Relaxed structures: HfCu4Al

In HfCu4Al, one Cu atom in 16 was replaced by Ni, Ag or Au. All runs used one cell of 24 atoms, in which the atoms and the lattice relaxed.

HfCu4Al (F-43m), relaxed in PBEsol:
{"group": "F-43m", "cell": {"a": 6.855}, "sites": [["Al", "4c", 0.25, 0.25, 0.25], ["Cu", "16e", 0.1248, 0.1248, 0.6248], ["Hf", "4a", 0, 0, 0]]}

HfCu4Al (F-43m), relaxed in HSE06:
{"group": "F-43m", "cell": {"a": 6.943}, "sites": [["Al", "4c", 0.25, 0.25, 0.25], ["Cu", "16e", 0.1249, 0.1249, 0.6249], ["Hf", "4a", 0, 0, 0]]}

Ni substituting for Cu in HfCu4Al (F-43m), 1 in 16, relaxed in r2SCAN:
{"group": "R3m", "cell": {"a": 9.697, "c": 11.941}, "sites": [["Al", "3a", 0, 0, 0.7498], ["Al", "9b", 0.1674, 0.3348, 0.0844], ["Cu", "9b", 0.0011, 0.5006, 0.3749], ["Cu", "9b", 0.0829, 0.1657, 0.5416], ["Cu", "9b", 0.1666, 0.0833, 0.2072], ["Cu", "18c", 0.0002, 0.2499, 0.8749], ["Hf", "3a", 0, 0, 0.0001], ["Hf", "9b", 0.0066, 0.5033, 0.0006], ["Ni", "3a", 0, 0, 0.3744]]}

Ni substituting for Cu in HfCu4Al (F-43m), 1 in 16, relaxed in PBEsol:
{"group": "R3m", "cell": {"a": 9.662, "c": 11.896}, "sites": [["Al", "3a", 0, 0, 0.7497], ["Al", "9b", 0.1675, 0.3349, 0.0844], ["Cu", "9b", 0.0012, 0.5006, 0.375], ["Cu", "9b", 0.0829, 0.1658, 0.5416], ["Cu", "9b", 0.1666, 0.0833, 0.2072], ["Cu", "18c", 0.0002, 0.2499, 0.8749], ["Hf", "3a", 0, 0, 0.0001], ["Hf", "9b", 0.0065, 0.5033, 0.0006], ["Ni", "3a", 0, 0, 0.3744]]}

Ni substituting for Cu in HfCu4Al (F-43m), 1 in 16, relaxed in HSE06:
{"group": "R3m", "cell": {"a": 9.777, "c": 12.048}, "sites": [["Al", "3a", 0, 0, 0.7497], ["Al", "9b", 0.1673, 0.3345, 0.0847], ["Cu", "9b", 0.0014, 0.5007, 0.3748], ["Cu", "9b", 0.0828, 0.1656, 0.5417], ["Cu", "9b", 0.1664, 0.0832, 0.2071], ["Cu", "18c", 0, 0.2498, 0.8748], ["Hf", "3a", 0, 0, 0], ["Hf", "9b", 0.0089, 0.5045, 0.0009], ["Ni", "3a", 0, 0, 0.3739]]}

Ag substituting for Cu in HfCu4Al (F-43m), 1 in 16, relaxed in r2SCAN:
{"group": "R3m", "cell": {"a": 9.769, "c": 12.08}, "sites": [["Ag", "3a", 0, 0, 0.376], ["Al", "3a", 0, 0, 0.7513], ["Al", "9b", 0.0064, 0.5032, 0.7515], ["Cu", "9b", 0.0838, 0.1677, 0.5485], ["Cu", "9b", 0.1672, 0.3344, 0.7082], ["Cu", "9b", 0.1676, 0.0838, 0.2017], ["Cu", "18c", 0.0001, 0.2501, 0.8744], ["Hf", "3a", 0, 0, 0.9959], ["Hf", "9b", 0.1684, 0.3368, 0.3335]]}

Ag substituting for Cu in HfCu4Al (F-43m), 1 in 16, relaxed in PBEsol:
{"group": "R3m", "cell": {"a": 9.729, "c": 12.036}, "sites": [["Ag", "3a", 0, 0, 0.3759], ["Al", "3a", 0, 0, 0.7515], ["Al", "9b", 0.006, 0.503, 0.7514], ["Cu", "9b", 0.0838, 0.1676, 0.5484], ["Cu", "9b", 0.1672, 0.3343, 0.7082], ["Cu", "9b", 0.1675, 0.0838, 0.2017], ["Cu", "18c", 0.0001, 0.2501, 0.8744], ["Hf", "3a", 0, 0, 0.9961], ["Hf", "9b", 0.1683, 0.3367, 0.3335]]}

Ag substituting for Cu in HfCu4Al (F-43m), 1 in 16, relaxed in HSE06:
{"group": "R3m", "cell": {"a": 9.854, "c": 12.187}, "sites": [["Ag", "3a", 0, 0, 0.3759], ["Al", "3a", 0, 0, 0.7512], ["Al", "9b", 0.0061, 0.5031, 0.7515], ["Cu", "9b", 0.0839, 0.1677, 0.5482], ["Cu", "9b", 0.1671, 0.3343, 0.7082], ["Cu", "9b", 0.1674, 0.0837, 0.2019], ["Cu", "18c", 0.0833, 0.4166, 0.5412], ["Hf", "3a", 0, 0, 0.9956], ["Hf", "9b", 0.1683, 0.3366, 0.3336]]}

Au substituting for Cu in HfCu4Al (F-43m), 1 in 16, relaxed in r2SCAN:
{"group": "R3m", "cell": {"a": 9.757, "c": 12.132}, "sites": [["Al", "3a", 0, 0, 0.7507], ["Al", "9b", 0.0084, 0.5042, 0.7533], ["Au", "3a", 0, 0, 0.3751], ["Cu", "9b", 0.0001, 0.5, 0.3746], ["Cu", "9b", 0.0837, 0.1673, 0.5494], ["Cu", "9b", 0.1673, 0.0837, 0.1993], ["Cu", "18c", 0.0002, 0.2506, 0.8745], ["Hf", "3a", 0, 0, 0.9938], ["Hf", "9b", 0, 0.5, 0.0013]]}

Au substituting for Cu in HfCu4Al (F-43m), 1 in 16, relaxed in PBEsol:
{"group": "R3m", "cell": {"a": 9.719, "c": 12.085}, "sites": [["Al", "3a", 0, 0, 0.7508], ["Al", "9b", 0.0079, 0.504, 0.7531], ["Au", "3a", 0, 0, 0.3751], ["Cu", "9b", 0.0002, 0.5001, 0.3746], ["Cu", "9b", 0.0837, 0.1673, 0.5492], ["Cu", "9b", 0.1673, 0.0837, 0.1994], ["Cu", "18c", 0.0002, 0.2505, 0.8745], ["Hf", "3a", 0, 0, 0.994], ["Hf", "9b", 0.1667, 0.3335, 0.3346]]}

Au substituting for Cu in HfCu4Al (F-43m), 1 in 16, relaxed in HSE06:
{"group": "R3m", "cell": {"a": 9.836, "c": 12.24}, "sites": [["Al", "3a", 0, 0, 0.7505], ["Al", "9b", 0.0079, 0.504, 0.7534], ["Au", "3a", 0, 0, 0.3749], ["Cu", "9b", 0.0003, 0.5001, 0.3746], ["Cu", "9b", 0.0836, 0.1673, 0.549], ["Cu", "9b", 0.1671, 0.0835, 0.1995], ["Cu", "18c", 0, 0.2506, 0.8745], ["Hf", "3a", 0, 0, 0.9934], ["Hf", "9b", 0.0012, 0.5006, 0.0015]]}
